Relaxed structures: Ba2MgAu

Films of Ba2MgAu with (11-20) faces were cut to different thicknesses. Each has the bulk's composition, and bare surfaces. The in-plane lattice was held at the bulk's, and all atoms relaxed.

The (11-20) surface of Ba2MgAu (R3m), 4.7 Å film, relaxed in r2SCAN:
8
Lattice="9.0998 0.1082 0 -2.6113 7.8685 0 0 0 15.3701" pbc="T T F"
Mg 6.681 0.113 5.969
Ba 3.422 2.973 6.506
Ba 7.538 4.379 6.489
Au 4.782 5.799 7.45
Au 6.087 1.865 7.92
Ba 8.844 0.445 8.881
Ba 2.116 6.908 8.864
Mg 5.375 4.047 9.402

The (11-20) surface of Ba2MgAu (R3m), 4.7 Å film, relaxed in PBEsol:
8
Lattice="8.7336 0.0181 0 -2.5832 7.7837 0 0 0 15.3701" pbc="T T F"
Mg 6.386 0.143 5.969
Ba 3.233 2.828 6.537
Ba 7.245 4.212 6.518
Au 4.529 5.677 7.351
Au 5.821 1.785 8.019
Ba 1.942 6.72 8.833
Ba 8.536 0.321 8.852
Mg 5.095 4.035 9.402

The (11-20) surface of Ba2MgAu (R3m), 9.5 Å film, relaxed in r2SCAN:
16
Lattice="9.0998 0.1082 0 -2.6113 7.8685 0 0 0 20.1103" pbc="T T F"
Mg 6.518 0.509 6.197
Ba 3.516 2.794 6.524
Ba 7.586 4.165 6.533
Au 4.749 5.893 6.896
Au 6.048 1.933 8.554
Ba 0.022 0.091 8.724
Ba 2.09 6.466 8.77
Mg 5.214 4.569 9.142
Mg 6.52 0.634 10.968
Ba 3.395 2.532 11.34
Ba -1.284 4.025 11.386
Au 4.743 5.868 11.556
Au 6.055 1.959 13.215
Ba 8.892 0.23 13.577
Ba 2.211 6.729 13.586
Mg 5.213 4.444 13.913

The (11-20) surface of Ba2MgAu (R3m), 9.5 Å film, relaxed in PBEsol:
16
Lattice="8.7336 0.0181 0 -2.5832 7.7837 0 0 0 20.1103" pbc="T T F"
Mg 6.268 0.46 6.216
Ba 3.297 2.698 6.587
Ba 7.285 4.053 6.581
Au 4.497 5.753 6.889
Au 5.794 1.862 8.574
Ba 0.043 0.059 8.759
Ba 1.92 6.362 8.777
Mg 4.948 4.457 9.144
Mg 6.24 0.565 10.967
Ba 3.212 2.471 11.333
Ba -1.248 3.951 11.351
Au 4.502 5.754 11.537
Au 5.788 1.861 13.221
Ba 8.577 0.161 13.53
Ba 2.006 6.589 13.523
Mg 4.977 4.351 13.895

The (11-20) surface of Ba2MgAu (R3m), 14.2 Å film, relaxed in r2SCAN:
24
Lattice="9.0998 0.1082 0 -2.6113 7.8685 0 0 0 24.8505" pbc="T T F"
Mg 6.548 0.535 6.183
Ba 3.522 2.757 6.483
Ba 7.599 4.153 6.478
Au 4.748 5.874 6.808
Au 6.071 1.959 8.6
Ba 9.048 0.149 8.773
Ba 2.152 6.53 8.769
Mg 5.199 4.55 9.049
Mg 6.469 0.715 11.146
Ba 3.396 2.567 11.321
Ba -1.295 3.946 11.322
Au 4.71 5.952 11.337
Ba 0.011 0.011 13.528
Au 6.016 2.018 13.513
Ba 2.091 6.502 13.53
Mg 5.163 4.649 13.704
Mg 6.504 0.616 15.801
Ba 3.457 2.595 16.081
Ba 7.742 4.083 16.078
Au 4.765 5.893 16.25
Au 6.054 1.94 18.042
Ba 8.905 0.218 18.373
Ba 2.216 6.691 18.368
Mg 5.242 4.47 18.667

The (11-20) surface of Ba2MgAu (R3m), 14.2 Å film, relaxed in PBEsol:
24
Lattice="8.7336 0.0181 0 -2.5832 7.7837 0 0 0 24.8505" pbc="T T F"
Mg 6.291 0.459 6.232
Ba 3.312 2.648 6.582
Ba 7.298 4.028 6.567
Au 4.5 5.719 6.845
Au 5.813 1.865 8.632
Ba 8.706 0.039 8.833
Ba 1.987 6.407 8.822
Mg 4.95 4.428 9.094
Mg 6.19 0.675 11.153
Ba 3.197 2.519 11.349
Ba -1.256 3.925 11.348
Au 4.459 5.852 11.34
Ba 0.036 0.034 13.502
Au 5.751 1.96 13.511
Ba 1.905 6.411 13.502
Mg 4.898 4.567 13.697
Mg 6.242 0.536 15.757
Ba 3.278 2.515 16.029
Ba 7.414 3.931 16.018
Au 4.521 5.756 16.219
Au 5.792 1.827 18.006
Ba 8.589 0.136 18.283
Ba 2.02 6.54 18.268
Mg 5 4.351 18.619

The (11-20) surface of Ba2MgAu (R3m), 19.0 Å film, relaxed in r2SCAN:
32
Lattice="9.0998 0.1082 0 -2.6113 7.8685 0 0 0 29.5907" pbc="T T F"
Mg 6.588 0.481 6.19
Ba 3.54 2.709 6.486
Ba 7.644 4.118 6.499
Au 4.778 5.822 6.836
Au 6.101 1.92 8.558
Ba 2.184 6.501 8.793
Ba 6.453 7.961 8.816
Mg 5.221 4.473 9.071
Mg 6.449 0.798 11.121
Ba 3.321 2.554 11.323
Ba -1.237 3.991 11.33
Au 4.687 5.998 11.265
Ba 9.001 0.144 13.564
Au 6.003 2.061 13.564
Mg 5.126 4.669 13.599
Ba 2.118 6.619 13.554
Mg 6.432 0.734 15.992
Ba 3.424 2.685 16.036
Ba 7.695 4.078 16.026
Au 4.697 5.996 16.027
Ba 0.069 0.057 18.26
Au 5.993 2.064 18.326
Ba 2.015 6.489 18.268
Mg 5.144 4.732 18.47
Mg 6.526 0.539 20.52
Ba 3.489 2.567 20.798
Ba 7.759 4.027 20.775
Au 4.796 5.855 21.033
Au 6.084 1.887 22.755
Ba 8.95 0.183 23.092
Ba 2.234 6.643 23.104
Mg 5.282 4.415 23.401

The (11-20) surface of Ba2MgAu (R3m), 19.0 Å film, relaxed in PBEsol:
32
Lattice="8.7336 0.0181 0 -2.5832 7.7837 0 0 0 29.5907" pbc="T T F"
Mg 6.342 0.396 6.257
Ba 3.337 2.589 6.607
Ba 7.346 3.988 6.61
Au 4.534 5.658 6.894
Au 5.846 1.816 8.614
Ba 2.019 6.369 8.864
Ba 6.139 7.765 8.9
Mg 4.977 4.348 9.14
Mg 6.168 0.737 11.162
Au 4.436 5.889 11.301
Ba 3.133 2.505 11.382
Ba -1.207 3.955 11.396
Ba 8.66 0.085 13.58
Au 5.73 2.001 13.575
Mg 4.868 4.586 13.629
Ba 1.928 6.521 13.572
Mg 6.159 0.694 15.962
Ba 3.22 2.629 16.018
Ba 7.369 3.977 16.011
Au 4.438 5.893 16.016
Ba 0.085 0.063 18.195
Ba 1.842 6.397 18.209
Au 5.728 1.997 18.29
Mg 4.876 4.628 18.429
Mg 6.268 0.456 20.451
Ba 3.311 2.477 20.727
Ba 7.431 3.873 20.691
Au 4.555 5.708 20.977
Au 5.826 1.766 22.697
Ba 8.637 0.096 22.98
Ba 2.045 6.481 22.984
Mg 5.05 4.288 23.334
